Monoclinic In3AlP3Bi from first principles

In3AlP3Bi was derived from Ga3AlP3Sb (Cm; itself made from GaP by substitution) by replacing Ga by In, then replacing Sb by Bi.

The geometry is from r2SCAN (our DFT code, 500 eV cutoff) under symmetry constraints. Values from the hybrid HISS (our DFT code) and PBEsol (our DFT code) follow a separate relaxation.

Computing times, on virtual CPUs of a shared AMD EPYC server
Method | k-points | One run
r2SCAN (our DFT code) | 6×6×4 | 84 s on 1 CPU
PBEsol (our DFT code) | 6×6×4 | 56 s on 1 CPU
r2SCAN+D3(BJ) (our DFT code) | 6×6×4 | 73 s on 1 CPU
HISS (our DFT code) | 4×4×2 | 2 min on 1 CPU
HSE06 (VASP) | 4×4×2 | not given
One run is the wall time to compute the 8-atom cell from scratch, at fixed geometry with those k-points, plus any analysis of its bands, orbitals and charges, which differs between methods. Semilocal runs correct the energies, forces and stresses of HISS (our DFT code) and HSE06 (VASP) for a coarse k-mesh, and a single run's time leaves them out.

Spin-orbit coupling is left out of the properties listed below, though the crystal holds Bi. The formation energy's elemental references include orthorhombic P. HISS is a doubly range-separated hybrid on PBE, with exact exchange only at middle range.

Band gap (eV): r2SCAN gives 0.00, HISS gives 0.52, PBEsol gives 0.00
Formation energy (eV/atom): r2SCAN gives −0.285, PBEsol gives −0.137
Volume per atom (Å³): r2SCAN gives 26.94, HISS gives 26.34, PBEsol gives 26.60
Bulk modulus (GPa): PBEsol gives 59
Harmonic-mean electron mass (m_e): HISS gives 0.093
Harmonic-mean hole mass (m_e): HISS gives 0.14

It has no band gap in r2SCAN. GAM in the program VASP disagrees on the formation energy, giving 0.132 eV/atom. The tight-binding model GFN1-xTB has no result, as it failed a test of convergence.

At 0 K, r2SCAN finds no imaginary vibration at the zone centre.

{"space_group": "Cm (No. 8)", "abc_angstrom": [14.036, 4.226, 7.373], "angles": [90, 99.79, 90], "sites": [["Al", "2a", 0.4966, 0, 0.4993], ["P", "2a", 0.3236, 0, 0.4391], ["P", "2a", 0.051, 0, 0.6615], ["P", "2a", 0.5642, 0, 0.214], ["In", "2a", 0.0176, 0, 0.0066], ["In", "2a", 0.236, 0, 0.7119], ["In", "2a", 0.7494, 0, 0.2796], ["Bi", "2a", 0.8117, 0, 0.938]]}

Al has 4 P at 2.39 to 2.48 Å.